Relaxed structures: V4MoIr5

Films of V4MoIr5 with (101) faces were cut to different thicknesses. Each has the bulk's composition, and bare surfaces. Indices refer to the conventional cell of the ordered crystal (P4/mmm). On the tetragonal axes of the simpler crystal in which V and Mo aren't told apart, (101) is of the type {501}. The in-plane lattice was held at the bulk's, and all atoms relaxed.

The (101) surface of V4MoIr5 (P4/mmm), 5.4 Å film, relaxed in r2SCAN:
20
Lattice="18.6533 0 0 0 2.7402 0 0 0 17.8579" pbc="T T F"
V 10.549 0 6.522
Ir 2.096 1.37 6.977
Ir 8.572 1.37 7.161
V 14.357 0 7.32
Ir 5.786 1.37 7.406
Mo 18.484 0 7.718
Ir 12.252 1.37 7.802
V 3.775 0 8.214
Ir 16.25 1.37 8.313
V 10.153 0 8.814
V 7.303 0 9.044
Ir 1.206 1.37 9.545
V 13.681 0 9.644
Mo 17.625 0 10.14
Ir 5.203 1.37 10.056
V 3.099 0 10.538
Ir 11.67 1.37 10.451
Ir 8.883 1.37 10.697
Ir 15.359 1.37 10.881
V 6.906 0 11.336

The (101) surface of V4MoIr5 (P4/mmm), 5.4 Å film, relaxed in PBEsol:
20
Lattice="18.6165 0 0 0 2.7235 0 0 0 17.8579" pbc="T T F"
V 10.55 0 6.523
Ir 2.077 1.362 6.993
Ir 8.567 1.362 7.166
V 14.321 0 7.354
Ir 5.812 1.362 7.383
Mo 18.433 0 7.711
Ir 12.219 1.362 7.849
V 3.802 0 8.169
Ir 16.214 1.362 8.329
V 10.113 0 8.831
V 7.308 0 9.027
Ir 1.208 1.362 9.529
V 13.619 0 9.689
Ir 5.202 1.362 10.009
Mo 17.605 0 10.147
V 3.1 0 10.504
Ir 11.609 1.362 10.475
Ir 8.854 1.362 10.692
Ir 15.345 1.362 10.865
V 6.871 0 11.335

The (101) surface of V4MoIr5 (P4/mmm), 8.1 Å film, relaxed in r2SCAN:
30
Lattice="18.6533 0 0 0 2.7402 0 0 0 20.5521" pbc="T T F"
V 10.692 0 6.641
Ir 1.962 1.37 6.804
V 14.537 0 7.182
Ir 5.36 1.37 7.305
Ir 8.758 1.37 7.527
Mo 18.468 0 7.684
Ir 12.482 1.37 7.846
V 3.442 0 8.275
Ir 16.265 1.37 8.465
V 6.88 0 8.785
V 10.432 0 8.949
Ir 1.369 1.37 9.376
V 14.116 0 9.465
Ir 4.958 1.37 9.97
Mo 17.855 0 10.276
Ir 8.528 1.37 10.276
Ir 12.098 1.37 10.582
V 2.94 0 11.087
Ir 15.688 1.37 11.176
V 6.624 0 11.603
V 10.177 0 11.768
Ir 0.792 1.37 12.087
V 13.615 0 12.277
Ir 4.574 1.37 12.706
Mo 17.242 0 12.869
Ir 8.299 1.37 13.025
Ir 11.696 1.37 13.247
V 2.519 0 13.37
Ir 15.094 1.37 13.748
V 6.365 0 13.911

The (101) surface of V4MoIr5 (P4/mmm), 8.1 Å film, relaxed in PBEsol:
30
Lattice="18.6165 0 0 0 2.7235 0 0 0 20.5521" pbc="T T F"
V 10.666 0 6.662
Ir 1.954 1.362 6.818
V 14.506 0 7.191
Ir 5.34 1.362 7.327
Ir 8.734 1.362 7.552
Mo 18.423 0 7.683
Ir 12.455 1.362 7.871
V 3.426 0 8.3
Ir 16.232 1.362 8.483
V 6.852 0 8.821
V 10.411 0 8.98
Ir 1.35 1.362 9.375
V 14.097 0 9.485
Ir 4.937 1.362 9.978
Mo 17.82 0 10.276
Ir 8.511 1.362 10.276
Ir 12.086 1.362 10.574
V 2.925 0 11.067
Ir 15.673 1.362 11.177
V 6.611 0 11.572
V 10.171 0 11.731
Ir 0.79 1.362 12.069
V 13.597 0 12.252
Ir 4.568 1.362 12.681
Mo 17.216 0 12.869
Ir 8.289 1.362 13
Ir 11.683 1.362 13.225
V 2.517 0 13.361
Ir 15.069 1.362 13.734
V 6.357 0 13.891

The (101) surface of V4MoIr5 (P4/mmm), 10.8 Å film, relaxed in r2SCAN:
40
Lattice="18.6533 0 0 0 2.7402 0 0 0 23.2464" pbc="T T F"
V 10.788 0 6.655
Ir 2.019 1.37 6.824
Ir 5.096 1.37 7.164
V 14.511 0 7.267
Ir 8.823 1.37 7.452
Mo 18.517 0 7.721
Ir 12.485 1.37 7.923
V 6.807 0 8.313
Ir 16.28 1.37 8.446
V 3.407 0 8.454
V 10.332 0 9.006
Ir 1.393 1.37 9.402
V 14.168 0 9.633
Ir 5.233 1.37 9.945
Ir 8.182 1.37 10.147
Mo 17.854 0 10.247
Ir 12.03 1.37 10.599
V 3.118 0 11.019
Ir 15.718 1.37 11.235
V 10.009 0 11.522
V 6.648 0 11.724
Ir 0.939 1.37 12.011
V 13.54 0 12.228
Ir 4.628 1.37 12.647
Mo 17.456 0 13
Ir 8.476 1.37 13.1
Ir 11.424 1.37 13.302
V 2.49 0 13.614
Ir 15.265 1.37 13.844
V 6.325 0 14.24
V 13.25 0 14.792
Ir 0.377 1.37 14.801
V 9.85 0 14.934
Ir 4.172 1.37 15.323
Mo 16.793 0 15.526
Ir 7.834 1.37 15.794
V 2.147 0 15.979
Ir 11.561 1.37 16.083
Ir 14.638 1.37 16.422
V 5.869 0 16.591

The (101) surface of V4MoIr5 (P4/mmm), 10.8 Å film, relaxed in PBEsol:
40
Lattice="18.6165 0 0 0 2.7235 0 0 0 23.2464" pbc="T T F"
V 10.771 0 6.667
Ir 2.023 1.362 6.858
Ir 5.052 1.362 7.182
V 14.476 0 7.282
Ir 8.816 1.362 7.475
Mo 18.472 0 7.73
Ir 12.453 1.362 7.959
V 6.787 0 8.299
V 3.403 0 8.495
Ir 16.242 1.362 8.48
V 10.304 0 9.041
Ir 1.38 1.362 9.409
V 14.129 0 9.656
Ir 5.225 1.362 9.95
Ir 8.16 1.362 10.139
Mo 17.819 0 10.26
Ir 12.003 1.362 10.609
V 3.103 0 11.039
Ir 15.689 1.362 11.242
V 9.978 0 11.521
V 6.647 0 11.725
Ir 0.935 1.362 12.004
V 13.521 0 12.207
Ir 4.621 1.362 12.637
Mo 17.422 0 12.986
Ir 8.464 1.362 13.107
Ir 11.4 1.362 13.297
V 2.495 0 13.59
Ir 15.245 1.362 13.838
V 6.32 0 14.205
V 13.222 0 14.752
Ir 0.382 1.362 14.766
V 9.837 0 14.947
Ir 4.171 1.362 15.288
Mo 16.768 0 15.517
Ir 7.809 1.362 15.771
V 2.149 0 15.965
Ir 11.572 1.362 16.065
Ir 14.601 1.362 16.388
V 5.854 0 16.579
